Computed properties of Ag2IrCl6 (R-3)

The starting structure is a calculated one, made by putting other elements into a structure from the Materials Project or the Crystallography Open Database and relaxing it with the learned potential PET-OMat.

Our DFT code relaxed the cell in r2SCAN+D3(BJ), with our DFT code's soft PAW datasets, plane waves to 500 eV, Gaussian smearing of 0.1 eV. A copy was also relaxed with the hybrid HSE06+D3(BJ) (our DFT code) and rVV10 (our DFT code).

Computing times, on virtual CPUs of a shared AMD EPYC server
Method | k-points | One run
r2SCAN+D3(BJ) (our DFT code) | 6×6×6 | 57 s on 1 CPU
rVV10 (our DFT code) | 6×6×6 | 39 s on 1 CPU
r2SCAN+D3(BJ)-ATM (our DFT code) | 6×6×6 | 40 s on 1 CPU
HISS (our DFT code) | 6×6×6 | 2 min on 6 CPUs
HSE06+D3(BJ) (our DFT code) | 6×6×6 | 2.4 min on 6 CPUs
One run is the wall time to compute the 9-atom cell from scratch, at fixed geometry with those k-points, plus any analysis of its bands, orbitals and charges, which differs between methods.

HSE06+D3(BJ) (our DFT code): In tests on layered crystals, this functional made a layer's own lattice about 1% too small, and put the layers about 3% too close. HSE06+D3(BJ) tends to make a metal's bands too wide and its moments too large, so a GGA is often nearer to measurement. The density of states is a broadened average over interpolated bands, and can be 20% or more from the value at the Fermi level itself.

Formation energy (eV/atom): r2SCAN+D3(BJ) gives −0.685, HSE06+D3(BJ) gives −0.569, rVV10 gives −0.657
Volume per atom (Å³): r2SCAN+D3(BJ) gives 22.33, HSE06+D3(BJ) gives 21.80, rVV10 gives 22.81
Bulk modulus (GPa): r2SCAN+D3(BJ) gives 23, rVV10 gives 27
Density of states at E_F (states/eV per atom): r2SCAN+D3(BJ) gives 0.97, HSE06+D3(BJ) gives 0.58, rVV10 gives 0.96

It has no band gap in r2SCAN+D3(BJ), and the states at the Fermi level are mainly Cl p, Ir d and Ag d. It has none in HISS or HSE06+D3(BJ) either. BEEF-vdW in the program VASP disagrees on the volume per atom, giving 25.46 Å³.

At 0 K, rVV10 finds no imaginary vibration at the zone centre.

The crystal is trigonal (R-3). Its primitive cell in POSCAR format:
Ag2IrCl6
1.0
3.2896 1.8992 5.3612
-3.2896 1.8992 5.3612
0 -3.7985 5.3612
Cl Ag Ir
6 2 1
Direct
0.2198 0.6388 0.8936
0.7802 0.3612 0.1064
0.6388 0.8936 0.2198
0.3612 0.1064 0.7802
0.8936 0.2198 0.6388
0.1064 0.7802 0.3612
0.6821 0.6821 0.6821
0.3179 0.3179 0.3179
0 0 0